Relaxed structures: HInO2

One point defect at a time was put into HInO2: H vacancy; In vacancy. The perfect cell has 64 atoms. Its lattice was held, and the atoms relaxed.

HInO2 (P213), relaxed in HSE06:
{"group": "P2_13", "cell": {"a": 5.338}, "sites": [["H", "4a", 0.0267, 0.4733, 0.5267], ["In", "4a", 0.0118, 0.9882, 0.4882], ["O", "4a", 0.1356, 0.1356, 0.1356], ["O", "4a", 0.1371, 0.3629, 0.6371]]}

HInO2 (P213), relaxed in r2SCAN+D4:
{"group": "P2_13", "cell": {"a": 5.329}, "sites": [["H", "4a", 0.025, 0.475, 0.525], ["In", "4a", 0.0106, 0.9894, 0.4894], ["O", "4a", 0.1354, 0.1354, 0.1354], ["O", "4a", 0.1369, 0.3631, 0.6369]]}

A neutral H vacancy in HInO2 (P213), 64-atom cell, spin-polarized, relaxed in HSE06:
{"group": "R3", "cell": {"a": 15.098, "c": 9.245}, "sites": [["H", "9b", 0.001, 0.5005, 0.5267], ["H", "9b", 0.0085, 0.2686, 0.4917], ["H", "9b", 0.0086, 0.766, 0.491], ["H", "9b", 0.0657, 0.9087, 0.1598], ["H", "9b", 0.1753, 0.1009, 0.8234], ["In", "3a", 0, 0, 0.988], ["In", "9b", 0.0005, 0.5002, 0.9887], ["In", "9b", 0.0791, 0.1689, 0.6665], ["In", "9b", 0.08, 0.6709, 0.6706], ["In", "9b", 0.0921, 0.421, 0.6704], ["In", "9b", 0.1633, 0.0759, 0.3407], ["O", "3a", 0, 0, 0.3779], ["O", "3a", 0, 0, 0.6296], ["O", "9b", 0.0005, 0.5004, 0.3636], ["O", "9b", 0.0012, 0.5006, 0.6371], ["O", "9b", 0.0073, 0.1278, 0.8765], ["O", "9b", 0.0074, 0.6288, 0.8782], ["O", "9b", 0.0375, 0.2109, 0.2127], ["O", "9b", 0.0452, 0.8399, 0.4537], ["O", "9b", 0.0456, 0.3421, 0.4543], ["O", "9b", 0.1278, 0.1194, 0.1242], ["O", "9b", 0.1586, 0.7044, 0.4538], ["O", "9b", 0.1724, 0.4601, 0.2122]]}

A neutral H vacancy in HInO2 (P213), 64-atom cell, spin-polarized, relaxed in PBEsol:
{"group": "R3", "cell": {"a": 15.082, "c": 9.236}, "sites": [["H", "9b", 0.0012, 0.5006, 0.5167], ["H", "9b", 0.0051, 0.759, 0.4945], ["H", "9b", 0.0054, 0.2624, 0.4946], ["H", "9b", 0.0723, 0.912, 0.1629], ["H", "9b", 0.1722, 0.0947, 0.8264], ["In", "3a", 0, 0, 0.992], ["In", "9b", 0.0005, 0.5002, 0.9931], ["In", "9b", 0.0804, 0.1669, 0.6649], ["In", "9b", 0.0818, 0.6695, 0.6692], ["In", "9b", 0.0892, 0.4195, 0.6689], ["In", "9b", 0.165, 0.0789, 0.339], ["O", "3a", 0, 0, 0.3763], ["O", "3a", 0, 0, 0.6275], ["O", "9b", 0.0007, 0.5005, 0.3664], ["O", "9b", 0.0011, 0.5006, 0.6342], ["O", "9b", 0.0055, 0.628, 0.8773], ["O", "9b", 0.0057, 0.1271, 0.8758], ["O", "9b", 0.0384, 0.2102, 0.2117], ["O", "9b", 0.0444, 0.8382, 0.4544], ["O", "9b", 0.0447, 0.3403, 0.455], ["O", "9b", 0.1271, 0.1205, 0.1247], ["O", "9b", 0.1603, 0.7052, 0.4547], ["O", "9b", 0.1709, 0.4594, 0.2113]]}

A neutral H vacancy in HInO2 (P213), 64-atom cell, spin-polarized, relaxed in r2SCAN:
{"group": "R3", "cell": {"a": 15.116, "c": 9.257}, "sites": [["H", "9b", 0.0014, 0.5007, 0.5256], ["H", "9b", 0.0082, 0.2679, 0.492], ["H", "9b", 0.0083, 0.7655, 0.4914], ["H", "9b", 0.0664, 0.909, 0.1601], ["H", "9b", 0.1751, 0.1004, 0.8239], ["In", "3a", 0, 0, 0.9888], ["In", "9b", 0.0005, 0.5002, 0.9896], ["In", "9b", 0.0791, 0.1679, 0.6664], ["In", "9b", 0.0803, 0.6708, 0.6704], ["In", "9b", 0.0915, 0.4205, 0.6702], ["In", "9b", 0.1642, 0.0767, 0.3401], ["O", "3a", 0, 0, 0.3753], ["O", "3a", 0, 0, 0.6304], ["O", "9b", 0.0009, 0.5006, 0.3638], ["O", "9b", 0.0014, 0.5007, 0.6369], ["O", "9b", 0.0072, 0.1278, 0.8769], ["O", "9b", 0.0073, 0.6287, 0.8782], ["O", "9b", 0.0374, 0.211, 0.2126], ["O", "9b", 0.0451, 0.84, 0.4536], ["O", "9b", 0.0456, 0.3419, 0.4543], ["O", "9b", 0.1279, 0.1195, 0.1242], ["O", "9b", 0.1586, 0.7045, 0.454], ["O", "9b", 0.1724, 0.4602, 0.2121]]}

A neutral H vacancy in HInO2 (P213), 64-atom cell, spin-polarized, relaxed in r2SCAN+D4:
{"group": "R3", "cell": {"a": 15.074, "c": 9.231}, "sites": [["H", "9b", 0.0013, 0.5006, 0.5249], ["H", "9b", 0.008, 0.2675, 0.4922], ["H", "9b", 0.008, 0.7649, 0.4916], ["H", "9b", 0.0668, 0.9092, 0.1603], ["H", "9b", 0.1749, 0.0999, 0.8241], ["In", "3a", 0, 0, 0.989], ["In", "9b", 0.0005, 0.5002, 0.9899], ["In", "9b", 0.0793, 0.1679, 0.6662], ["In", "9b", 0.0805, 0.6706, 0.6702], ["In", "9b", 0.0913, 0.4204, 0.67], ["In", "9b", 0.1641, 0.0768, 0.34], ["O", "3a", 0, 0, 0.376], ["O", "3a", 0, 0, 0.6304], ["O", "9b", 0.0008, 0.5006, 0.3638], ["O", "9b", 0.0013, 0.5006, 0.6368], ["O", "9b", 0.0073, 0.1279, 0.8768], ["O", "9b", 0.0073, 0.6288, 0.8782], ["O", "9b", 0.0375, 0.211, 0.2126], ["O", "9b", 0.0451, 0.8398, 0.4536], ["O", "9b", 0.0455, 0.3419, 0.4543], ["O", "9b", 0.1278, 0.1195, 0.1242], ["O", "9b", 0.1587, 0.7045, 0.454], ["O", "9b", 0.1724, 0.4602, 0.2121]]}

A neutral In vacancy in HInO2 (P213), 64-atom cell, spin-polarized, relaxed in HSE06:
{"group": "R3", "cell": {"a": 15.098, "c": 9.245}, "sites": [["H", "3a", 0, 0, 0.4703], ["H", "9b", 0.0082, 0.264, 0.487], ["H", "9b", 0.0097, 0.505, 0.5251], ["H", "9b", 0.0109, 0.7705, 0.4881], ["H", "9b", 0.0582, 0.9083, 0.1425], ["H", "9b", 0.0981, 0.0283, 0.9273], ["In", "9b", 0.0014, 0.4998, 0.9831], ["In", "9b", 0.0739, 0.1609, 0.6615], ["In", "9b", 0.0809, 0.6739, 0.6735], ["In", "9b", 0.0887, 0.4134, 0.6721], ["In", "9b", 0.1691, 0.0807, 0.3262], ["O", "3a", 0, 0, 0.3604], ["O", "3a", 0, 0, 0.6348], ["O", "9b", 0.003, 0.6284, 0.8797], ["O", "9b", 0.0064, 0.5028, 0.6353], ["O", "9b", 0.0105, 0.5053, 0.3633], ["O", "9b", 0.0356, 0.2121, 0.2074], ["O", "9b", 0.0458, 0.8428, 0.4468], ["O", "9b", 0.0466, 0.3389, 0.4531], ["O", "9b", 0.1367, 0.0059, 0.8703], ["O", "9b", 0.139, 0.1247, 0.1168], ["O", "9b", 0.1567, 0.7027, 0.4505], ["O", "9b", 0.1758, 0.4611, 0.2044]]}

A neutral In vacancy in HInO2 (P213), 64-atom cell, spin-polarized, relaxed in r2SCAN:
{"group": "R3", "cell": {"a": 15.116, "c": 9.257}, "sites": [["H", "3a", 0, 0, 0.4704], ["H", "9b", 0.0085, 0.2634, 0.4882], ["H", "9b", 0.0095, 0.5046, 0.5238], ["H", "9b", 0.0099, 0.7691, 0.4872], ["H", "9b", 0.0584, 0.9088, 0.1422], ["H", "9b", 0.0987, 0.0299, 0.9302], ["In", "9b", 0.0002, 0.4997, 0.9848], ["In", "9b", 0.0758, 0.1609, 0.6614], ["In", "9b", 0.0817, 0.6737, 0.6712], ["In", "9b", 0.0876, 0.4129, 0.6724], ["In", "9b", 0.1689, 0.0805, 0.3258], ["O", "3a", 0, 0, 0.3597], ["O", "3a", 0, 0, 0.634], ["O", "9b", 0.0036, 0.6287, 0.8783], ["O", "9b", 0.0066, 0.5025, 0.635], ["O", "9b", 0.0103, 0.5052, 0.3635], ["O", "9b", 0.0362, 0.2128, 0.2079], ["O", "9b", 0.0452, 0.8423, 0.4463], ["O", "9b", 0.0471, 0.3392, 0.4541], ["O", "9b", 0.1365, 0.0073, 0.8708], ["O", "9b", 0.1377, 0.1233, 0.1152], ["O", "9b", 0.1581, 0.7031, 0.4513], ["O", "9b", 0.1756, 0.4618, 0.2047]]}

A neutral In vacancy in HInO2 (P213), 64-atom cell, spin-polarized, relaxed in r2SCAN+D4:
{"group": "R3", "cell": {"a": 15.074, "c": 9.231}, "sites": [["H", "3a", 0, 0, 0.4704], ["H", "9b", 0.0083, 0.263, 0.4885], ["H", "9b", 0.0093, 0.5046, 0.523], ["H", "9b", 0.0097, 0.7688, 0.4873], ["H", "9b", 0.0587, 0.9091, 0.1419], ["H", "9b", 0.0991, 0.0306, 0.9318], ["In", "9b", 0.0001, 0.4996, 0.9851], ["In", "9b", 0.0759, 0.1608, 0.6617], ["In", "9b", 0.0818, 0.6735, 0.6708], ["In", "9b", 0.0873, 0.4128, 0.6723], ["In", "9b", 0.1688, 0.0806, 0.3256], ["O", "3a", 0, 0, 0.3595], ["O", "3a", 0, 0, 0.6338], ["O", "9b", 0.0038, 0.6287, 0.8781], ["O", "9b", 0.0065, 0.5024, 0.6347], ["O", "9b", 0.0104, 0.5052, 0.3634], ["O", "9b", 0.0363, 0.2127, 0.2078], ["O", "9b", 0.0452, 0.8423, 0.4463], ["O", "9b", 0.0471, 0.3391, 0.4542], ["O", "9b", 0.1364, 0.0075, 0.8714], ["O", "9b", 0.1374, 0.1231, 0.1144], ["O", "9b", 0.1584, 0.7032, 0.4514], ["O", "9b", 0.1756, 0.4619, 0.2047]]}
